Relaxed structures: HfNiSn

Films of HfNiSn with (110) faces were cut to different thicknesses. Each has the bulk's composition, and bare surfaces. The in-plane lattice was held at the bulk's, and all atoms relaxed.

HfNiSn (F-43m), relaxed in r2SCAN (VASP):
{"group": "F-43m", "cell": {"a": 6.069}, "sites": [["Hf", "4a", 0, 0, 0], ["Ni", "4c", 0.25, 0.25, 0.25], ["Sn", "4b", 0, 0, 0.5]]}

The (110) surface of HfNiSn (F-43m), 4.3 Å film, relaxed in r2SCAN (VASP):
6
Lattice="4.2916 0 0 0 6.0692 0 0 0 15.1621" pbc="T T F"
Sn 2.146 0.036 6.293
Ni 0 4.525 6.584
Hf 2.146 3.026 6.793
Hf 0 6.06 8.369
Ni 2.146 1.49 8.578
Sn 0 3.071 8.869

The (110) surface of HfNiSn (F-43m), 4.3 Å film, relaxed in PBE (VASP):
6
Lattice="4.3241 0 0 0 6.1152 0 0 0 15.1621" pbc="T T F"
Sn 2.162 0.041 6.282
Ni 0 4.552 6.558
Hf 2.162 3.051 6.792
Hf 0 6.109 8.37
Ni 2.162 1.494 8.604
Sn 0 3.099 8.88

The (110) surface of HfNiSn (F-43m), 6.5 Å film, relaxed in r2SCAN (VASP):
9
Lattice="4.2916 0 0 0 6.0692 0 0 0 17.3241" pbc="T T F"
Sn 2.146 0.038 6.35
Hf 2.146 3.066 6.593
Ni 0 4.527 6.64
Ni 2.146 1.564 8.662
Sn 0 2.962 8.662
Hf 0 6.007 8.662
Hf 2.146 3.066 10.731
Ni 0 4.527 10.684
Sn 2.146 0.038 10.974

The (110) surface of HfNiSn (F-43m), 6.5 Å film, relaxed in PBE (VASP):
9
Lattice="4.3241 0 0 0 6.1152 0 0 0 17.3241" pbc="T T F"
Sn 2.162 0.04 6.327
Hf 2.162 3.092 6.577
Ni 0 4.56 6.614
Ni 2.162 1.57 8.662
Sn 0 2.988 8.662
Hf 0 6.048 8.662
Hf 2.162 3.092 10.747
Ni 0 4.56 10.71
Sn 2.162 0.04 10.997

The (110) surface of HfNiSn (F-43m), 8.6 Å film, relaxed in r2SCAN (VASP):
12
Lattice="4.2916 0 0 0 6.0692 0 0 0 19.4861" pbc="T T F"
Sn 2.146 0.059 6.335
Hf 2.146 3.061 6.657
Ni 0 4.53 6.662
Hf 0 6.035 8.604
Ni 2.146 1.53 8.666
Sn 0 2.993 8.722
Ni 0 4.564 10.82
Sn 2.146 6.028 10.764
Hf 2.146 3.001 10.882
Hf 0 0.027 12.829
Ni 2.146 1.495 12.824
Sn 0 3.093 13.151

The (110) surface of HfNiSn (F-43m), 8.6 Å film, relaxed in PBE (VASP):
12
Lattice="4.3241 0 0 0 6.1152 0 0 0 19.4861" pbc="T T F"
Sn 2.162 0.069 6.291
Hf 2.162 3.081 6.634
Ni 0 4.559 6.624
Hf 0 6.08 8.594
Ni 2.162 1.539 8.656
Sn 0 3.017 8.716
Ni 0 4.596 10.83
Sn 2.162 6.075 10.77
Hf 2.162 3.022 10.893
Hf 0 0.024 12.852
Ni 2.162 1.502 12.862
Sn 0 3.127 13.195

The (110) surface of HfNiSn (F-43m), 10.8 Å film, relaxed in r2SCAN (VASP):
15
Lattice="4.2916 0 0 0 6.0692 0 0 0 21.6482" pbc="T T F"
Sn 2.146 0.039 6.379
Hf 2.146 3.064 6.625
Ni 0 4.531 6.661
Hf 0 6.039 8.643
Ni 2.146 1.543 8.667
Sn 0 2.996 8.705
Sn 2.146 0.003 10.824
Hf 2.146 3.043 10.824
Ni 0 4.534 10.824
Sn 0 2.996 12.943
Ni 2.146 1.543 12.981
Hf 0 6.039 13.005
Hf 2.146 3.064 15.023
Ni 0 4.531 14.987
Sn 2.146 0.039 15.269

The (110) surface of HfNiSn (F-43m), 10.8 Å film, relaxed in PBE (VASP):
15
Lattice="4.3241 0 0 0 6.1152 0 0 0 21.6482" pbc="T T F"
Sn 2.162 0.054 6.318
Hf 2.162 3.084 6.592
Ni 0 4.563 6.618
Ni 2.162 1.55 8.647
Hf 0 6.081 8.626
Sn 0 3.018 8.689
Sn 2.162 0.003 10.824
Hf 2.162 3.065 10.824
Ni 0 4.569 10.824
Ni 2.162 1.55 13.001
Sn 0 3.018 12.959
Hf 0 6.081 13.023
Ni 0 4.563 15.03
Hf 2.162 3.084 15.057
Sn 2.162 0.054 15.33
